SrCoNiF7 (C2)

The starting structure is that of BaCuFeF7 (C2), with Cu replaced by Ni, Fe replaced by Co, and Ba replaced by Sr.

VASP relaxed the atoms and the lattice in PBE+U, with PBE PAW potentials (F, Co, Ni_pv, Sr_sv), a 520 eV cutoff, Gaussian smearing of 0.05 eV, U = 3.32 eV on Co d, U = 6.2 eV on Ni d and 4×4×5 k-points along the computed cell's own vectors. r2SCAN was run once at that geometry, with no U, from the same starting spins. The spins are collinear and spin–orbit coupling is left out, so no moment has an orbital part. An atom's moment is the part within a sphere round it, so the atoms' moments needn't add up to the cell's. In a test, such moments on V to Ni lay typically 0.2 to 0.4 μB from measured ordered moments. In a test, a search of spin orders like the one below ended with antiparallel spins for three in four known antiferromagnets, and with parallel ones for seven in eight ferromagnets.

Computing times, on virtual CPUs of a shared Intel Xeon server
Method | k-points | Work | Runs | Total CPU time
PBE+U (VASP) | 4×4×5 | 1 cell of 20 atoms, relaxed | 15 | 53 h
r2SCAN (VASP) | 4×4×5 | 1 cell of 20 atoms, fixed geometry | 1 | 5.7 h
A total includes any relaxation, mostly from another method's geometry, and further runs for band edges, spin states, other properties or references, whose cells and meshes can differ.

The PBE+U formation energy is against the pure elements, each relaxed by the same method but with no U on Co or Ni. It includes the fitted corrections of Wang et al. (2021) that the Materials Project uses: −0.462 eV for each F, −1.638 eV for each Co and −2.541 eV for each Ni. In a test on known compounds, such values lay typically 0.05 eV per atom from measured enthalpies, and over 0.18 in one case of ten. It doesn't show whether the crystal is stable against other compounds.

The crystal is monoclinic (C2). Its 20-atom cell in extended XYZ format, in Å:
20
Lattice="5.401 -4.9449 0.083 5.401 4.9449 0.083 -2.66 0 4.7321" pbc="T T T"
F 5.968 -0.457 1.404
F 2.174 -0.457 3.494
F 3.405 0.486 1.126
F 4.737 0.486 3.772
F 1.463 2.075 2.356
F 6.679 2.075 2.542
F 7.947 -2.167 0.132
F 0.195 -2.167 4.766
F 8.77 0.539 1.331
F -0.628 0.539 3.567
F 0.75 -0.418 1.132
F 7.392 -0.418 3.766
F 4.071 3.01 2.449
F 5.401 -3.04 0.083
Co 1.695 1.101 0.636
Co 6.447 1.101 4.262
Ni 7.773 -1.097 1.896
Ni 0.369 -1.097 3.002
Sr 4.071 -1.66 2.449
Sr 5.401 1.565 0.083

Spin moments in μB, in the same order of atoms:
PBE+U: 0.02 −0.02 0.13 −0.13 0.10 −0.10 0.12 −0.12 −0.09 0.09 0.12 −0.12 0.00 0.00 3.25 −3.25 1.83 −1.83 0.00 0.00
r2SCAN: 0.04 −0.04 0.13 −0.13 0.12 −0.12 0.13 −0.13 −0.08 0.08 0.13 −0.13 0.00 0.00 3.19 −3.19 1.72 −1.72 0.00 0.00

Property | Method and value
Net spin moment of the 20-atom cell | PBE+U gives 0.00 μB, r2SCAN gives 0.00 μB
Formation energy | PBE+U gives −2.838 eV/atom
Volume | PBE+U gives 12.75 Å³ per atom

In PBE+U the state given has antiparallel spins that cancel, and a gap at the computed k-points. Its spins started with sizes of 4 μB on Co and 3 μB on Ni. The crystal was first relaxed from a start with parallel spins, and two other patterns of signs were then tried at that geometry. The lower lay 19 meV per atom of Co or Ni below the first state, so it was relaxed in its turn and is the one given. The first had parallel spins, with a net moment of 12.00 μB for this cell. An order that wasn't tried may lie lower. The same was done from low starting moments on Co and Ni, which ended 29 meV per atom higher, with up to 1.8 μB on Co or Ni. The relaxation kept the symmetry of the atoms and their starting spins. Any distortions of under 0.02 Å were then averaged out.